Relaxed structures from a DFT study of Au on W's site in WSe2 (P63/mmc)

They can include metastable forms and reference structures, such as a clean host or a free molecule. Learned potentials proposed many of the starting structures, and made any amorphous part.

A periodic cell (AuSe36W17, charge -1), relaxed in r2SCAN+rVV10:
54
Lattice="9.9001 0 0 4.95 8.5737 0 0 0 13.1509" pbc="T T T"
Se 11.516 6.662 1.547
Se 4.927 0.926 1.597
Se 8.089 0.852 1.591
Se 3.333 3.843 1.622
Se 6.629 3.828 1.624
Se 4.976 6.715 1.638
Se 8.298 6.684 1.55
Se 1.743 0.914 1.653
Se 9.921 3.897 1.662
Au 9.632 1.755 3.292
W 6.504 1.918 3.285
W 3.377 1.959 3.285
W 4.979 4.79 3.283
W 8.236 4.885 3.279
W 11.625 4.86 3.287
W 13.113 7.527 3.281
W 6.731 7.551 3.285
W 9.903 7.577 3.283
Se 1.743 0.912 4.915
Se 3.336 3.845 4.947
Se 6.63 3.829 4.939
Se 9.928 3.901 4.911
Se 4.975 6.712 4.927
Se 4.927 0.923 4.971
Se 8.086 0.854 4.973
Se 8.298 6.681 5.015
Se 11.519 6.666 5.019
Se 3.302 1.907 8.197
Se 6.602 1.909 8.201
Se 9.904 1.907 8.196
Se 4.955 4.766 8.196
Se 8.255 4.764 8.196
Se 11.553 4.763 8.195
Se 6.603 7.624 8.196
Se 9.903 7.625 8.202
Se 13.204 7.621 8.201
W 1.66 0.96 9.86
W 4.957 0.963 9.861
W 8.261 0.961 9.86
W 3.31 3.818 9.86
W 6.61 3.821 9.86
W 9.91 3.818 9.859
W 4.963 6.675 9.86
W 8.257 6.674 9.86
W 11.56 6.671 9.86
Se 3.301 1.907 11.525
Se 6.603 1.908 11.521
Se 9.904 1.907 11.523
Se 4.954 4.765 11.524
Se 8.255 4.763 11.524
Se 11.553 4.762 11.523
Se 6.605 7.624 11.524
Se 9.904 7.621 11.519
Se 13.205 7.622 11.52

A periodic cell (AuSe76W37, charge +1), relaxed in r2SCAN+rVV10:
114
Lattice="-11.5501 -8.5737 0 -13.2001 5.7158 0 -6.6001 0 -13.1509" pbc="T T T"
Se -16.262 -7.724 -11.622
Se -9.947 -1.963 -11.569
Se -26.326 -1.932 -11.553
Se -11.573 0.934 -11.56
Se -8.428 0.873 -11.603
Se -16.413 3.742 -11.569
Se -24.703 -4.763 -11.519
Se -21.415 -4.725 -11.503
Se -14.853 -4.742 -11.497
Se -23.072 -1.89 -11.515
Se -19.777 -1.893 -11.499
Se -16.487 -1.899 -11.505
Se -13.202 -1.907 -11.521
Se -24.748 0.949 -11.52
Se -18.133 0.944 -11.523
Se -14.825 0.946 -11.523
Se -21.433 0.954 -11.531
Se -19.78 3.809 -11.537
Se -18.136 -4.801 -11.376
Au -18.113 -7.276 -10.009
W -14.697 -6.64 -9.867
W -26.371 -3.831 -9.866
W -24.732 -0.955 -9.853
W -11.539 -0.959 -9.865
W -8.346 -1.015 -9.903
W -23.091 1.9 -9.863
W -19.784 1.908 -9.87
W -16.476 1.898 -9.86
W -13.171 1.896 -9.857
W -10.013 1.951 -9.865
W -18.012 4.699 -9.902
W -23.065 -3.791 -9.844
W -19.797 -3.755 -9.788
W -16.481 -3.753 -9.787
W -13.188 -3.803 -9.847
W -21.431 -0.923 -9.849
W -18.128 -0.936 -9.835
W -14.836 -0.941 -9.847
Se -16.372 -7.649 -8.257
Se -8.317 0.95 -8.275
Se -19.781 3.845 -8.251
Se -14.821 -4.764 -8.173
Se -11.533 -4.763 -8.19
Se -21.448 -4.748 -8.163
Se -26.34 -1.937 -8.174
Se -23.077 -1.884 -8.182
Se -13.186 -1.898 -8.186
Se -9.914 -1.93 -8.179
Se -19.796 -1.841 -8.156
Se -16.466 -1.846 -8.15
Se -11.563 0.929 -8.168
Se -21.428 0.976 -8.19
Se -18.14 0.976 -8.188
Se -14.823 0.962 -8.187
Se -16.444 3.778 -8.179
Se -13.17 3.809 -8.194
Se -18.135 -4.632 -8.118
Se -18.15 -6.666 -4.956
Se -19.801 -3.807 -4.954
Se -16.498 -3.807 -4.953
Se -18.149 -0.952 -4.95
Se -8.253 -0.951 -4.953
Se -4.95 -0.951 -4.954
Se -19.803 1.907 -4.952
Se -16.499 1.905 -4.95
Se -9.9 1.905 -4.951
Se -14.848 -6.667 -4.948
Se -11.549 -6.666 -4.943
Se -23.1 -3.808 -4.948
Se -13.199 -3.809 -4.946
Se -9.903 -3.81 -4.945
Se -21.453 -0.951 -4.946
Se -14.848 -0.953 -4.947
Se -11.551 -0.954 -4.946
Se -13.2 1.906 -4.948
Se -14.849 4.764 -4.947
W -13.2 -7.621 -3.283
W -21.448 -4.762 -3.289
W -18.148 -4.761 -3.292
W -14.849 -4.759 -3.286
W -11.551 -4.762 -3.28
W -8.251 -4.76 -3.286
W -23.101 -1.904 -3.282
W -19.799 -1.904 -3.288
W -16.498 -1.905 -3.286
W -13.199 -1.906 -3.282
W -9.899 -1.905 -3.284
W -6.601 -1.904 -3.29
W -18.152 0.955 -3.289
W -14.849 0.953 -3.286
W -11.55 0.953 -3.285
W -8.248 0.953 -3.289
W -4.952 0.954 -3.29
W -16.501 3.811 -3.289
W -13.2 3.811 -3.286
Se -14.854 -6.665 -1.626
Se -11.551 -6.668 -1.615
Se -23.098 -3.814 -1.624
Se -19.797 -3.81 -1.627
Se -16.501 -3.809 -1.623
Se -13.2 -3.81 -1.616
Se -9.901 -3.809 -1.617
Se -6.601 -3.807 -1.625
Se -18.149 -0.95 -1.626
Se -14.851 -0.952 -1.621
Se -11.549 -0.952 -1.62
Se -8.248 -0.951 -1.624
Se -4.952 -0.952 -1.628
Se -21.447 -0.949 -1.624
Se -16.502 1.906 -1.626
Se -13.2 1.906 -1.622
Se -9.897 1.904 -1.626
Se -6.6 1.909 -1.627
Se -14.853 4.762 -1.624

A periodic cell (AuSe76W37, charge +1), relaxed in r2SCAN+rVV10:
114
Lattice="-11.5501 -8.5737 0 -13.2001 5.7158 0 -6.6001 0 -13.1509" pbc="T T T"
Se -26.337 -1.93 -11.558
Se -19.802 -1.852 -11.55
Se -16.484 -1.828 -11.564
Se -16.467 3.788 -11.56
Se -16.384 -7.73 -11.546
Se -24.745 -4.776 -11.53
Se -21.461 -4.777 -11.525
Se -14.864 -4.767 -11.508
Se -18.175 -4.59 -11.548
Se -23.094 -1.913 -11.527
Se -13.202 -1.912 -11.531
Se -9.926 -1.93 -11.536
Se -24.76 0.947 -11.534
Se -21.47 0.948 -11.53
Se -11.573 0.941 -11.528
Se -8.277 0.92 -11.486
Se -18.161 0.97 -11.522
Se -14.851 0.955 -11.53
Se -19.825 3.793 -11.53
W -14.741 -6.74 -9.869
Au -17.622 -6.355 -9.882
W -26.39 -3.817 -9.864
W -23.102 -3.821 -9.861
W -13.2 -3.812 -9.865
W -19.893 -3.716 -9.863
W -16.505 -3.666 -9.868
W -24.742 -0.956 -9.863
W -11.563 -0.964 -9.86
W -8.29 -1.002 -9.854
W -21.45 -0.95 -9.862
W -18.14 -0.937 -9.863
W -14.847 -0.948 -9.863
W -23.124 1.892 -9.862
W -19.827 1.906 -9.861
W -16.495 1.917 -9.862
W -13.212 1.897 -9.862
W -9.936 1.884 -9.853
W -18.131 4.618 -9.864
Se -16.4 -7.722 -8.204
Se -21.461 -4.772 -8.194
Se -14.867 -4.77 -8.226
Se -11.562 -4.77 -8.193
Se -18.177 -4.608 -8.197
Se -26.343 -1.928 -8.172
Se -23.095 -1.912 -8.197
Se -19.802 -1.853 -8.176
Se -13.205 -1.915 -8.194
Se -9.931 -1.935 -8.183
Se -16.486 -1.835 -8.165
Se -21.471 0.947 -8.193
Se -11.581 0.94 -8.189
Se -8.294 0.91 -8.214
Se -18.159 0.969 -8.202
Se -14.852 0.954 -8.194
Se -19.82 3.791 -8.189
Se -16.467 3.791 -8.168
Se -13.197 3.799 -8.195
Se -18.15 -6.67 -4.956
Se -19.8 -3.81 -4.952
Se -16.498 -3.811 -4.952
Se -18.149 -0.951 -4.95
Se -14.849 -0.952 -4.95
Se -11.55 -0.952 -4.952
Se -8.251 -0.952 -4.956
Se -19.802 1.906 -4.95
Se -13.202 1.907 -4.95
Se -9.902 1.904 -4.957
Se -14.847 -6.671 -4.95
Se -11.55 -6.669 -4.946
Se -23.102 -3.81 -4.948
Se -13.199 -3.812 -4.949
Se -9.9 -3.811 -4.949
Se -21.452 -0.952 -4.948
Se -4.95 -0.953 -4.949
Se -16.501 1.906 -4.949
Se -14.851 4.764 -4.947
W -13.2 -7.622 -3.282
W -21.451 -4.765 -3.29
W -18.148 -4.765 -3.29
W -14.85 -4.766 -3.287
W -11.549 -4.764 -3.285
W -8.249 -4.763 -3.286
W -23.1 -1.905 -3.284
W -19.799 -1.905 -3.289
W -16.499 -1.906 -3.288
W -13.2 -1.905 -3.288
W -9.899 -1.904 -3.289
W -6.602 -1.905 -3.288
W -18.15 0.954 -3.288
W -14.851 0.952 -3.287
W -11.55 0.954 -3.289
W -8.251 0.954 -3.293
W -4.949 0.954 -3.288
W -16.5 3.811 -3.285
W -13.202 3.811 -3.286
Se -14.851 -6.67 -1.621
Se -11.55 -6.669 -1.618
Se -23.1 -3.813 -1.624
Se -19.799 -3.812 -1.629
Se -16.5 -3.812 -1.627
Se -13.201 -3.81 -1.625
Se -9.899 -3.808 -1.624
Se -6.6 -3.809 -1.624
Se -21.448 -0.953 -1.623
Se -18.149 -0.953 -1.627
Se -14.851 -0.953 -1.625
Se -11.549 -0.951 -1.627
Se -4.951 -0.951 -1.624
Se -8.25 -0.949 -1.627
Se -16.5 1.905 -1.624
Se -13.201 1.905 -1.624
Se -9.9 1.905 -1.627
Se -6.601 1.905 -1.627
Se -14.851 4.763 -1.618

A periodic cell (AuSe76W37, charge -3), relaxed in r2SCAN+rVV10:
114
Lattice="-11.5501 -8.5737 0 -13.2001 5.7158 0 -6.6001 0 -13.1509" pbc="T T T"
Se -16.262 -7.664 -11.583
Se -26.281 -1.933 -11.582
Se -9.939 -1.939 -11.568
Se -11.577 0.924 -11.591
Se -8.414 0.912 -11.589
Se -16.385 3.781 -11.574
Se -24.674 -4.764 -11.519
Se -21.365 -4.722 -11.488
Se -14.855 -4.736 -11.481
Se -23.036 -1.887 -11.515
Se -16.475 -1.853 -11.537
Se -13.195 -1.905 -11.519
Se -19.752 -1.844 -11.524
Se -24.732 0.948 -11.52
Se -21.423 0.983 -11.528
Se -18.112 0.981 -11.522
Se -14.813 0.966 -11.519
Se -19.761 3.821 -11.533
Se -18.113 -4.729 -11.408
Au -18.114 -7.339 -9.975
W -14.621 -6.676 -9.872
W -26.335 -3.805 -9.867
W -23.035 -3.791 -9.854
W -13.176 -3.804 -9.854
W -8.322 -1.052 -9.896
W -24.707 -0.969 -9.856
W -21.399 -0.897 -9.854
W -14.84 -0.924 -9.853
W -11.54 -0.94 -9.867
W -23.096 1.924 -9.863
W -19.767 1.939 -9.87
W -16.448 1.94 -9.861
W -13.145 1.883 -9.858
W -10.058 1.908 -9.873
W -17.998 4.666 -9.897
W -19.77 -3.686 -9.823
W -16.456 -3.68 -9.822
W -18.103 -0.908 -9.846
Se -16.356 -7.594 -8.277
Se -8.32 0.982 -8.285
Se -14.832 -4.755 -8.215
Se -11.522 -4.764 -8.195
Se -21.389 -4.743 -8.208
Se -23.039 -1.884 -8.194
Se -13.183 -1.899 -8.197
Se -9.914 -1.913 -8.179
Se -19.765 -1.815 -8.161
Se -21.42 0.999 -8.197
Se -18.118 1.003 -8.196
Se -14.812 0.977 -8.195
Se -19.761 3.849 -8.242
Se -16.413 3.811 -8.17
Se -13.136 3.809 -8.203
Se -18.112 -4.617 -8.143
Se -26.296 -1.935 -8.148
Se -16.462 -1.824 -8.147
Se -11.565 0.923 -8.142
Se -18.15 -6.666 -4.963
Se -14.848 -6.668 -4.954
Se -23.1 -3.808 -4.951
Se -19.801 -3.809 -4.964
Se -16.499 -3.81 -4.964
Se -13.198 -3.81 -4.951
Se -18.151 -0.952 -4.954
Se -8.253 -0.954 -4.955
Se -4.95 -0.951 -4.959
Se -19.804 1.905 -4.954
Se -16.499 1.905 -4.953
Se -13.199 1.907 -4.952
Se -9.899 1.907 -4.957
Se -14.848 4.764 -4.95
Se -11.549 -6.666 -4.945
Se -9.904 -3.811 -4.946
Se -21.453 -0.951 -4.948
Se -14.846 -0.952 -4.949
Se -11.551 -0.957 -4.949
W -13.199 -7.621 -3.283
W -21.448 -4.761 -3.288
W -18.149 -4.757 -3.298
W -14.85 -4.758 -3.287
W -11.551 -4.761 -3.277
W -8.252 -4.762 -3.284
W -23.1 -1.904 -3.28
W -19.8 -1.907 -3.289
W -16.499 -1.909 -3.291
W -13.198 -1.909 -3.28
W -9.9 -1.907 -3.282
W -6.6 -1.904 -3.291
W -18.151 0.955 -3.288
W -14.848 0.955 -3.286
W -11.55 0.952 -3.288
W -8.248 0.952 -3.293
W -4.951 0.953 -3.292
W -16.502 3.812 -3.29
W -13.199 3.809 -3.285
Se -14.853 -6.666 -1.624
Se -11.551 -6.668 -1.61
Se -23.098 -3.813 -1.618
Se -19.796 -3.811 -1.626
Se -16.502 -3.81 -1.622
Se -13.2 -3.812 -1.609
Se -9.903 -3.811 -1.609
Se -6.601 -3.808 -1.621
Se -21.447 -0.952 -1.618
Se -18.148 -0.952 -1.626
Se -14.852 -0.953 -1.621
Se -11.549 -0.952 -1.616
Se -8.247 -0.951 -1.623
Se -4.951 -0.951 -1.624
Se -16.501 1.906 -1.624
Se -13.198 1.904 -1.618
Se -9.897 1.904 -1.627
Se -6.6 1.91 -1.63
Se -14.852 4.762 -1.62

A periodic cell (AuSe36W17, charge -3), relaxed in r2SCAN+rVV10:
54
Lattice="9.9001 0 0 4.95 8.5737 0 0 0 13.1509" pbc="T T T"
Se 4.966 0.917 1.543
Se 8.175 0.884 1.472
Se 8.37 6.63 1.512
Se 11.553 6.637 1.506
Se 1.782 0.8 1.603
Se 6.638 3.838 1.587
Se 5.007 6.681 1.6
Se 3.295 3.787 1.665
Se 9.878 3.821 1.711
W 6.577 1.905 3.179
W 6.79 7.497 3.228
W 13.125 7.55 3.184
W 3.441 1.835 3.307
W 4.985 4.763 3.25
W 8.21 4.889 3.295
W 11.566 4.895 3.307
W 9.965 7.578 3.256
Au 10.547 2.185 3.446
Se 8.434 1.014 4.66
Se 4.987 6.718 4.845
Se 5.116 0.929 4.938
Se 3.341 3.817 4.919
Se 6.619 3.793 4.901
Se 1.918 0.788 5.049
Se 8.335 6.706 5.01
Se 11.619 6.733 4.992
Se 9.865 4.085 5.098
Se 3.303 1.903 8.169
Se 6.596 1.901 8.167
Se 9.893 1.9 8.162
Se 4.943 4.759 8.16
Se 8.24 4.762 8.16
Se 11.539 4.767 8.152
Se 6.592 7.618 8.171
Se 9.897 7.618 8.17
Se 13.196 7.628 8.167
W 1.654 0.956 9.832
W 4.959 0.955 9.84
W 8.246 0.965 9.838
W 3.289 3.822 9.83
W 6.595 3.809 9.832
W 9.901 3.818 9.825
W 4.951 6.666 9.832
W 8.246 6.667 9.834
W 11.553 6.663 9.834
Se 3.295 1.907 11.498
Se 6.6 1.905 11.517
Se 9.896 1.905 11.497
Se 4.938 4.759 11.5
Se 8.243 4.755 11.497
Se 11.536 4.76 11.504
Se 6.593 7.621 11.501
Se 9.896 7.613 11.5
Se 13.197 7.627 11.505

A periodic cell (AuSe36W17, charge -3), relaxed in r2SCAN+rVV10:
54
Lattice="9.9001 0 0 4.95 8.5737 0 0 0 13.1509" pbc="T T T"
Se 9.875 4.348 1.27
Se 4.946 0.971 1.56
Se 8.226 0.927 1.723
Se 3.253 3.78 1.691
Se 6.61 3.807 1.678
Se 4.945 6.654 1.691
Se 8.188 6.818 1.664
Se 11.583 6.822 1.663
Se 1.639 0.949 1.762
Au 9.843 2.456 2.869
W 8.302 4.881 3.248
W 11.457 4.868 3.243
W 6.474 1.841 3.33
W 4.933 4.758 3.326
W 9.885 7.734 3.333
W 3.418 1.81 3.351
W 13.219 7.548 3.393
W 6.555 7.566 3.408
Se 3.206 3.799 4.908
Se 6.662 3.811 4.913
Se 1.695 0.912 5.047
Se 8.226 0.911 5.02
Se 9.878 3.961 5.008
Se 8.259 6.687 4.998
Se 11.512 6.682 4.992
Se 4.97 0.954 5.11
Se 4.938 6.591 5.061
Se 3.296 1.895 8.175
Se 6.606 1.894 8.178
Se 9.899 1.905 8.186
Se 4.949 4.753 8.178
Se 8.248 4.753 8.181
Se 11.547 4.756 8.184
Se 6.595 7.619 8.178
Se 9.895 7.619 8.182
Se 13.203 7.628 8.173
W 1.654 0.952 9.848
W 4.949 0.955 9.849
W 3.308 3.8 9.848
W 4.95 6.663 9.85
W 8.248 6.665 9.846
W 11.556 6.674 9.843
W 8.255 0.955 9.852
W 6.598 3.802 9.85
W 9.898 3.816 9.857
Se 3.296 1.896 11.523
Se 6.601 1.894 11.525
Se 9.902 1.904 11.525
Se 4.949 4.756 11.519
Se 8.235 4.761 11.51
Se 11.56 4.766 11.506
Se 6.595 7.616 11.515
Se 9.899 7.612 11.513
Se 13.201 7.617 11.513

A periodic cell (AuSe76W37, charge -2, atomic moments summing to 0.9 μB), relaxed in r2SCAN+rVV10:
114
Lattice="-11.5501 -8.5737 0 -13.2001 5.7158 0 -6.6001 0 -13.1509" pbc="T T T"
Se -16.309 -7.714 -11.598
Se -9.976 -1.953 -11.564
Se -26.326 -1.945 -11.566
Se -11.59 0.923 -11.563
Se -8.43 0.891 -11.595
Se -16.427 3.753 -11.575
Se -24.72 -4.774 -11.508
Se -14.924 -4.755 -11.47
Se -21.43 -4.731 -11.496
Se -23.082 -1.896 -11.51
Se -19.801 -1.861 -11.505
Se -13.234 -1.918 -11.513
Se -16.511 -1.846 -11.533
Se -24.782 0.937 -11.509
Se -21.469 0.966 -11.526
Se -18.155 0.966 -11.515
Se -14.842 0.953 -11.518
Se -19.809 3.792 -11.531
Se -18.16 -4.743 -11.373
Au -18.134 -7.36 -9.976
W -14.695 -6.713 -9.868
W -26.391 -3.826 -9.861
W -8.358 -1.072 -9.891
W -11.571 -0.962 -9.86
W -23.136 1.909 -9.857
W -19.818 1.917 -9.864
W -16.481 1.92 -9.855
W -13.186 1.878 -9.852
W -10.053 1.932 -9.864
W -18.045 4.625 -9.893
W -23.08 -3.799 -9.844
W -13.231 -3.815 -9.848
W -19.834 -3.721 -9.81
W -16.547 -3.664 -9.815
W -24.75 -0.975 -9.85
W -21.453 -0.909 -9.846
W -18.142 -0.918 -9.838
W -14.868 -0.93 -9.847
Se -16.406 -7.646 -8.25
Se -8.329 0.961 -8.27
Se -21.455 -4.753 -8.181
Se -14.904 -4.775 -8.218
Se -11.574 -4.774 -8.194
Se -26.347 -1.946 -8.153
Se -23.086 -1.892 -8.182
Se -13.222 -1.913 -8.191
Se -9.949 -1.927 -8.172
Se -19.813 -1.828 -8.161
Se -11.581 0.919 -8.156
Se -21.464 0.985 -8.186
Se -18.16 0.99 -8.192
Se -14.844 0.965 -8.186
Se -19.807 3.82 -8.233
Se -16.457 3.783 -8.161
Se -13.186 3.799 -8.198
Se -18.16 -4.614 -8.133
Se -16.497 -1.816 -8.136
Se -18.148 -6.666 -4.955
Se -19.801 -3.809 -4.954
Se -16.498 -3.809 -4.952
Se -4.95 -0.951 -4.952
Se -14.847 -6.667 -4.945
Se -11.548 -6.666 -4.938
Se -23.101 -3.807 -4.943
Se -13.199 -3.811 -4.942
Se -9.904 -3.811 -4.939
Se -21.453 -0.951 -4.941
Se -18.15 -0.951 -4.947
Se -14.845 -0.953 -4.942
Se -11.552 -0.956 -4.942
Se -8.251 -0.953 -4.949
Se -19.803 1.905 -4.948
Se -16.5 1.904 -4.945
Se -13.2 1.906 -4.945
Se -9.899 1.905 -4.948
Se -14.848 4.764 -4.943
W -13.198 -7.62 -3.277
W -21.448 -4.761 -3.282
W -18.148 -4.758 -3.29
W -14.849 -4.758 -3.28
W -11.551 -4.761 -3.272
W -8.251 -4.761 -3.278
W -23.099 -1.904 -3.274
W -19.799 -1.906 -3.282
W -16.499 -1.906 -3.283
W -13.198 -1.907 -3.275
W -9.899 -1.904 -3.278
W -6.599 -1.904 -3.285
W -18.151 0.955 -3.282
W -14.848 0.955 -3.279
W -11.55 0.952 -3.282
W -8.246 0.953 -3.287
W -4.95 0.953 -3.285
W -16.501 3.811 -3.284
W -13.199 3.809 -3.279
Se -14.854 -6.667 -1.619
Se -11.55 -6.668 -1.606
Se -23.098 -3.814 -1.614
Se -19.797 -3.811 -1.62
Se -16.502 -3.809 -1.617
Se -13.199 -3.811 -1.605
Se -9.902 -3.809 -1.607
Se -6.601 -3.808 -1.616
Se -21.446 -0.952 -1.614
Se -18.149 -0.952 -1.62
Se -14.851 -0.952 -1.615
Se -11.548 -0.951 -1.613
Se -8.246 -0.95 -1.62
Se -4.952 -0.952 -1.621
Se -16.502 1.905 -1.619
Se -13.198 1.904 -1.613
Se -9.896 1.903 -1.622
Se -6.6 1.909 -1.624
Se -14.852 4.761 -1.616

A periodic cell (AuSe36W17, charge -2, atomic moments summing to 0.8 μB), relaxed in r2SCAN+rVV10:
54
Lattice="9.9001 0 0 4.95 8.5737 0 0 0 13.1509" pbc="T T T"
Se 1.989 0.739 1.358
Se 9.814 3.99 1.508
Se 5.072 0.932 1.639
Se 3.263 3.808 1.63
Se 6.539 3.816 1.628
Se 8.29 6.637 1.588
Se 11.572 6.704 1.578
Se 4.938 6.738 1.687
Se 8.309 1.026 1.788
Au 10.396 1.856 2.983
W 3.328 1.817 3.233
W 11.487 4.834 3.248
W 4.919 4.772 3.292
W 8.138 4.806 3.281
W 6.724 7.609 3.286
W 9.933 7.568 3.292
W 6.55 1.97 3.354
W 13.095 7.595 3.351
Se 9.83 3.762 4.841
Se 3.225 3.778 4.881
Se 4.96 6.724 4.925
Se 4.933 0.93 4.955
Se 6.532 3.861 4.994
Se 8.281 6.634 4.98
Se 11.513 6.619 5.009
Se 1.835 0.808 5.068
Se 8.127 0.907 5.06
Se 3.295 1.904 8.166
Se 6.596 1.904 8.16
Se 9.897 1.902 8.165
Se 4.938 4.762 8.162
Se 8.248 4.754 8.16
Se 11.537 4.757 8.161
Se 6.592 7.617 8.166
Se 9.894 7.621 8.165
Se 13.193 7.624 8.158
W 1.652 0.953 9.832
W 4.954 0.956 9.829
W 8.248 0.955 9.827
W 3.294 3.814 9.831
W 6.595 3.812 9.828
W 9.898 3.811 9.834
W 4.941 6.668 9.83
W 8.248 6.663 9.827
W 11.551 6.668 9.828
Se 3.301 1.904 11.493
Se 6.599 1.903 11.496
Se 9.895 1.9 11.5
Se 4.941 4.761 11.496
Se 8.242 4.757 11.495
Se 11.542 4.762 11.5
Se 6.593 7.61 11.488
Se 9.895 7.615 11.491
Se 13.193 7.622 11.497

A periodic cell (AuSe36W17, charge -2, atomic moments summing to 0.8 μB), relaxed in r2SCAN+rVV10:
54
Lattice="9.9001 0 0 4.95 8.5737 0 0 0 13.1509" pbc="T T T"
Se 11.514 6.657 1.545
Se 8.101 0.849 1.568
Se 1.788 0.905 1.591
Se 4.97 0.924 1.568
Se 3.308 3.828 1.636
Se 6.624 3.82 1.636
Se 4.974 6.698 1.632
Se 8.293 6.678 1.562
Se 9.921 3.876 1.677
Au 9.627 1.792 3.293
W 3.413 1.913 3.268
W 6.492 1.901 3.299
W 4.966 4.78 3.284
W 8.24 4.874 3.289
W 11.602 4.883 3.306
W 13.107 7.529 3.268
W 6.718 7.566 3.272
W 9.909 7.599 3.283
Se 1.723 0.936 4.893
Se 3.314 3.821 4.936
Se 6.622 3.828 4.942
Se 4.97 6.707 4.921
Se 4.927 0.922 4.997
Se 8.092 0.867 4.988
Se 9.935 3.95 4.986
Se 8.286 6.686 5.003
Se 11.534 6.697 5.025
Se 3.302 1.908 8.193
Se 6.604 1.906 8.195
Se 9.906 1.908 8.192
Se 4.954 4.767 8.192
Se 8.255 4.764 8.193
Se 11.555 4.763 8.189
Se 6.603 7.624 8.191
Se 9.904 7.624 8.198
Se 13.204 7.622 8.196
W 1.661 0.956 9.86
W 4.956 0.963 9.861
W 8.259 0.958 9.86
W 3.307 3.816 9.86
W 6.609 3.816 9.859
W 9.909 3.819 9.859
W 4.96 6.675 9.86
W 8.253 6.672 9.859
W 11.56 6.668 9.86
Se 3.302 1.907 11.531
Se 6.606 1.906 11.526
Se 9.906 1.908 11.526
Se 4.955 4.765 11.528
Se 8.254 4.763 11.527
Se 11.554 4.762 11.527
Se 6.605 7.625 11.528
Se 9.904 7.621 11.521
Se 13.204 7.623 11.525

A periodic cell (AuSe76W37, atomic moments summing to 0.8 μB), relaxed in r2SCAN+rVV10:
114
Lattice="-11.5501 -8.5737 0 -13.2001 5.7158 0 -6.6001 0 -13.1509" pbc="T T T"
Se -16.251 -7.709 -11.592
Se -26.284 -1.955 -11.576
Se -9.923 -1.969 -11.567
Se -11.564 0.91 -11.569
Se -8.383 0.895 -11.56
Se -16.401 3.739 -11.57
Se -24.689 -4.791 -11.533
Se -21.408 -4.751 -11.521
Se -18.111 -4.772 -11.465
Se -14.83 -4.767 -11.51
Se -23.043 -1.915 -11.529
Se -19.756 -1.915 -11.522
Se -16.466 -1.91 -11.535
Se -13.182 -1.933 -11.532
Se -24.718 0.927 -11.532
Se -21.412 0.94 -11.539
Se -18.12 0.933 -11.533
Se -14.815 0.925 -11.538
Se -19.765 3.804 -11.533
Au -18.088 -7.295 -9.95
W -14.645 -6.687 -9.879
W -26.342 -3.846 -9.876
W -23.053 -3.819 -9.862
W -13.163 -3.832 -9.865
W -24.697 -0.979 -9.867
W -18.107 -0.963 -9.858
W -14.822 -0.96 -9.866
W -11.53 -0.979 -9.872
W -8.327 -1.025 -9.893
W -21.402 -0.945 -9.863
W -23.07 1.883 -9.871
W -19.768 1.895 -9.876
W -16.458 1.881 -9.873
W -13.166 1.87 -9.869
W -10.011 1.922 -9.868
W -17.998 4.685 -9.895
W -19.8 -3.787 -9.831
W -16.462 -3.764 -9.834
Se -8.324 0.942 -8.265
Se -16.318 -7.668 -8.244
Se -21.43 -4.761 -8.184
Se -14.812 -4.78 -8.208
Se -11.511 -4.787 -8.203
Se -18.109 -4.684 -8.16
Se -26.295 -1.959 -8.172
Se -9.906 -1.951 -8.186
Se -23.047 -1.911 -8.2
Se -19.766 -1.887 -8.184
Se -16.454 -1.882 -8.175
Se -13.176 -1.928 -8.204
Se -14.814 0.934 -8.202
Se -11.565 0.907 -8.171
Se -21.408 0.95 -8.201
Se -18.121 0.951 -8.206
Se -19.764 3.823 -8.246
Se -16.416 3.757 -8.191
Se -13.151 3.78 -8.207
Se -18.149 -6.667 -4.962
Se -14.848 -6.667 -4.954
Se -23.101 -3.808 -4.953
Se -19.8 -3.809 -4.961
Se -16.499 -3.809 -4.961
Se -13.199 -3.81 -4.954
Se -9.902 -3.811 -4.953
Se -21.452 -0.952 -4.953
Se -18.15 -0.952 -4.957
Se -14.848 -0.953 -4.954
Se -11.551 -0.954 -4.953
Se -8.252 -0.952 -4.958
Se -4.949 -0.952 -4.958
Se -19.802 1.906 -4.958
Se -16.499 1.904 -4.955
Se -13.201 1.907 -4.953
Se -9.901 1.905 -4.957
Se -14.849 4.763 -4.952
Se -11.549 -6.666 -4.95
W -13.199 -7.621 -3.289
W -21.449 -4.762 -3.294
W -18.149 -4.761 -3.298
W -14.85 -4.759 -3.292
W -11.551 -4.762 -3.286
W -8.251 -4.761 -3.292
W -23.1 -1.905 -3.287
W -19.8 -1.905 -3.293
W -16.499 -1.906 -3.293
W -13.199 -1.907 -3.289
W -9.899 -1.906 -3.29
W -6.6 -1.905 -3.295
W -18.151 0.954 -3.294
W -14.849 0.953 -3.291
W -11.551 0.953 -3.291
W -8.248 0.953 -3.295
W -4.951 0.953 -3.294
W -16.5 3.81 -3.292
W -13.2 3.811 -3.289
Se -14.852 -6.666 -1.631
Se -11.55 -6.667 -1.621
Se -23.098 -3.812 -1.627
Se -19.798 -3.811 -1.632
Se -16.501 -3.809 -1.629
Se -13.2 -3.811 -1.622
Se -9.901 -3.81 -1.622
Se -6.601 -3.808 -1.629
Se -21.447 -0.951 -1.628
Se -18.149 -0.951 -1.631
Se -14.851 -0.953 -1.627
Se -11.549 -0.953 -1.626
Se -8.249 -0.952 -1.631
Se -4.952 -0.953 -1.632
Se -16.501 1.905 -1.63
Se -13.2 1.906 -1.626
Se -9.898 1.905 -1.632
Se -6.6 1.908 -1.633
Se -14.852 4.763 -1.627
